Relaxed structures: Sc2GeSe

Films of Sc2GeSe with (10-10) faces were cut to different thicknesses. Each has the bulk's composition, and bare surfaces. Indices refer to the conventional cell of the ordered crystal (R-3m). On the cubic axes of the simpler crystal in which Ge and Se aren't told apart, (10-10) is of the type {211}. The in-plane lattice was held at the bulk's, and all atoms relaxed.

The (10-10) surface of Sc2GeSe (R-3m), 4.4 Å film, relaxed in PBEsol:
16
Lattice="19.081 0 0 0 3.8163 0 0 0 16.3049" pbc="T T F"
Ge 6.514 0 6.579
Se 16.668 0 6.598
Se 2.076 1.908 6.861
Sc 8.284 1.908 6.949
Sc 18.516 1.908 7.06
Sc 14.921 1.908 7.355
Sc 4.722 1.908 7.547
Ge 12.117 1.908 7.579
Ge 13.324 0 8.725
Sc 1.639 0 8.758
Sc 10.521 0 8.95
Sc 6.926 0 9.245
Se 4.284 0 9.444
Sc 17.157 0 9.356
Se 8.774 1.908 9.707
Ge 18.927 1.908 9.726

The (10-10) surface of Sc2GeSe (R-3m), 4.4 Å film, relaxed in r2SCAN:
16
Lattice="19.2904 0 0 0 3.8743 0 0 0 16.3049" pbc="T T F"
Ge 6.471 0 6.444
Se 16.858 0 6.718
Sc 8.209 1.937 6.802
Se 2.064 1.937 6.874
Sc 18.711 1.937 7.172
Sc 4.746 1.937 7.493
Ge 12.316 1.937 7.545
Sc 15.106 1.937 7.502
Sc 1.684 0 8.812
Sc 10.614 0 8.803
Ge 13.405 0 8.76
Sc 7.01 0 9.133
Se 4.366 0 9.431
Sc 17.512 0 9.503
Se 8.863 1.937 9.587
Ge 19.25 1.937 9.861

The (10-10) surface of Sc2GeSe (R-3m), 6.6 Å film, relaxed in PBEsol:
24
Lattice="19.081 0 0 0 3.8163 0 0 0 18.5082" pbc="T T F"
Se 3.46 1.908 5.806
Sc 1.925 0 6.698
Sc 16.797 1.908 6.788
Ge 11.781 1.908 7.032
Sc 8.836 1.908 7.08
Ge 7.073 0 7.518
Ge 0.074 1.908 7.712
Se 15.395 0 7.76
Sc 5.157 1.908 8.034
Sc 10.901 0 8.744
Se 3.445 0 8.805
Sc 13.839 1.908 9.048
Sc 17.963 0 9.46
Se 9.276 1.908 9.703
Sc 1.82 1.908 9.764
Sc 7.563 0 10.474
Se 16.407 1.908 10.748
Ge 12.647 0 10.796
Ge 5.648 1.908 10.99
Sc 3.885 0 11.429
Ge 0.939 0 11.476
Sc 15.004 0 11.72
Sc 10.796 1.908 11.81
Se 9.261 0 12.702
